Orthorhombic Sr2CaPdAl3Ge2 from first principles

Sr2CaPdAl3Ge2 was derived from Ca3PdAl3Ge2 (P-62m) by replacing 66.7% of the Ca by Sr in an ordered pattern.

We optimised the atoms and lattice with plane-wave r2SCAN, keeping the symmetry. For comparison we relaxed it with the hybrid HSE06 and PBEsol.

Computing times, on virtual CPUs of a shared AMD EPYC server
Method | k-points | One run
r2SCAN | 5×5×7 | 74 s on 1 CPU
PBEsol | 5×5×7 | 41 s on 1 CPU
HSE06 | 5×5×7 | 74 s on 4 CPUs
One run is the wall time to compute the 9-atom cell from scratch, at fixed geometry with those k-points, plus any analysis of its bands, orbitals and charges, which differs between methods.

HSE06 tends to make a metal's bands too wide and its moments too large, so a GGA is often nearer to measurement. The density of states is a broadened average over interpolated bands, and can be 20% or more from the value at the Fermi level itself.

The crystal is orthorhombic (Amm2). Its primitive cell in POSCAR format:
Sr2CaPdAl3Ge2
1.0
7.1535 -0.0113 0
-3.5866 6.1895 0
0 0 4.5157
Al Sr Ca Ge Pd
3 2 1 2 1
Direct
0.7732 0.9938 0.5
0.2314 0.2314 0.5
0.9938 0.7732 0.5
0.425 0.9998 0
0.9998 0.425 0
0.5797 0.5797 0
0.3431 0.6608 0.5
0.6608 0.3431 0.5
0.9932 0.9932 0

At 0 K, PBEsol finds no imaginary vibration at the zone centre. Its r2SCAN energy of mixing from Ca3PdAl3Ge2 and Sr3PdAl3Ge2 in the P-62m structure is +5 meV/atom.

Property | Method and value
Formation energy (eV/atom) | r2SCAN gives −0.613, HSE06 gives −0.595, PBEsol gives −0.589
Volume per atom (Å³) | r2SCAN gives 22.20, HSE06 gives 22.18, PBEsol gives 21.57
Bulk modulus (GPa) | r2SCAN gives 61, HSE06 gives 60, PBEsol gives 63
Density of states within 0.4 eV of E_F (states/eV per atom) | r2SCAN gives 0.39, HSE06 gives 0.35, PBEsol gives 0.41
Shear modulus (GPa) | r2SCAN gives 40, HSE06 gives 42, PBEsol gives 42
Debye temperature from elasticity (K) | r2SCAN gives 348, HSE06 gives 356, PBEsol gives 352

It has no band gap in r2SCAN. It has none in HSE06 either.